Computed properties of Mg3CuTi4N8 (P1)

Mg3CuTi4N8 was built from ZnTiN2 (Pna21) by replacing Zn by Cd, then replacing 75% of the Cd by Mg in an ordered pattern, then replacing Cd by Cu.

How was it computed?
We optimised the atoms and lattice with plane-wave r2SCAN in VASP. For comparison we relaxed it with PBEsol (VASP) and the machine-learned potential PET-MAD-S 1.6.

Computing times, on virtual CPUs of a shared Intel Xeon server
Method | k-points | One run
r2SCAN (VASP) | 5×4×6 | not given
PBEsol (VASP) | 5×4×6 | not given
PET-MAD-S 1.6 | n/a | under 1 s on 1 CPU
PBEsol+DMFT (w2dynamics) | 8×6×6 | 11 min on 16 CPUs
One run is the wall time to compute the 16-atom cell from scratch, at fixed geometry with those k-points, plus any analysis of its bands, orbitals and charges, which differs between methods. DMFT's k-points and times are for primitive cells, which can have fewer atoms, and one run covers its bands and all the iterations of its loop.

The cell's proportions changed by 29% as it relaxed. To within 0.02 Å, the relaxed crystal has the higher symmetry Pm. In a test of crystals so near a higher symmetry, about one in twenty had stopped over 1 meV per atom short of its minimum. The density of states is a broadened average over interpolated bands, and can be 20% or more from the value at the Fermi level itself.

Where are the atoms?
Triclinic, P1 (No. 1), with a = 4.210 Å, b = 6.078 Å, c = 7.068 Å, α = 89.9°, β = 90.0°, γ = 90.0°
N (0.440, 0.930, 0.611), (0.940, 0.075, 0.385), (0.940, 0.570, 0.115), (0.440, 0.427, 0.889), (0.440, 0.903, 0.140), (0.940, 0.094, 0.861), (0.940, 0.599, 0.641), (0.440, 0.405, 0.364)
Ti (0.940, 0.923, 0.628), (0.440, 0.080, 0.372), (0.440, 0.578, 0.130), (0.940, 0.420, 0.871)
Mg (0.940, 0.916, 0.120), (0.440, 0.082, 0.881), (0.440, 0.583, 0.618)
Cu (0.940, 0.413, 0.373)

What does the calculation predict?
Formation energy (eV/atom): r2SCAN gives −1.375, PBEsol gives −1.246, PET-MAD-S 1.6 gives −1.360
Volume per atom (Å³): r2SCAN gives 11.30, PBEsol gives 11.18, PET-MAD-S 1.6 gives 11.29
Bulk modulus (GPa): PET-MAD-S 1.6 gives 165
Density of states within 0.4 eV of E_F (states/eV per atom): r2SCAN gives 0.07, PBEsol gives 0.10

It has no band gap in r2SCAN. Dynamical mean-field theory (PBEsol+DMFT in w2dynamics; U = 9.4 eV and J = 0.98 eV on Cu d; a static U of 6 eV on N p) describes the paramagnet at 600 K. Such results depend on U and J, and some true Mott insulators stay metals. The paramagnet is a Fermi liquid. It has a mass enhancement of 1.0 and no large unscreened d moment.

What is known of its stability?
At 0 K, PET-MAD-S 1.6 finds no imaginary vibration in a supercell of 64 atoms.